Trigonal Mg4CdSe2Te3 from first principles

Mg4CdSe2Te3 was built from Hg4ZnSe2Te3 (R3m; itself made from Hg4ZnTe5 by substitution) by replacing Zn by Cd, then replacing Hg by Mg.

How was it computed?
r2SCAN: meta-GGA DFT (VASP), gave the structure
HSE06: hybrid DFT (VASP), at the r2SCAN geometry
PBEsol: plane-wave DFT (VASP), relaxed for itself

Computing times, on virtual CPUs of a shared Intel Xeon server
Method | k-points | One run
r2SCAN (VASP) | 7×7×7 | 8 min on 1 CPU
PBEsol (VASP) | 7×7×7 | 3.6 min on 1 CPU
HSE06 (VASP) | 4×4×4 | 7.4 min on 16 CPUs
One run is the wall time to compute the 10-atom cell from scratch, at fixed geometry with those k-points, plus any analysis of its bands, orbitals and charges, which differs between methods. Semilocal runs correct the energies, forces and stresses of HSE06 (VASP) for a coarse k-mesh, and a single run's time leaves them out.

Spin-orbit coupling is left out of the properties listed below, though the crystal holds Te. The HSE06 k-mesh is coarse, which can put its gap about 0.1 eV off.

Where are the atoms?
The crystal is trigonal (R3m). Its primitive cell in POSCAR format:
Mg4CdSe2Te3
1.0
0 -3.8501 -2.2228
0 3.8501 -2.2228
18.1334 1.2834 2.2228
Cd Se Te Mg
1 2 3 4
Direct
0.8101 0.4051 0.2152
0.2945 0.1472 0.4417
0.5075 0.7537 0.2612
0.8999 0.9499 0.8498
0.0932 0.5466 0.6399
0.706 0.353 0.059
0.0025 0.0013 0.0038
0.1958 0.5979 0.7936
0.3889 0.1944 0.5833
0.6017 0.8009 0.4026

Cd has 3 Se at 2.70 and 1 Te at 2.83 Å.

What does the calculation predict?
Property | r2SCAN | HSE06 | PBEsol
Band gap (eV) | 1.82 | 2.19 | 1.23
Formation energy (eV/atom) | −1.071 | n/a | −0.841
Volume per atom (Å³) | 31.04 | n/a | 30.69
Harmonic-mean electron mass (m_e) | 0.206 | 0.195 | 0.158
Harmonic-mean hole mass (m_e) | 0.52 | 0.49 | 0.43

In r2SCAN the gap is direct; the valence edge is mainly Te p.

What is known of its stability?
At 0 K, the machine-learned potential PET-OMat-S finds no imaginary vibration in a supercell of 40 atoms.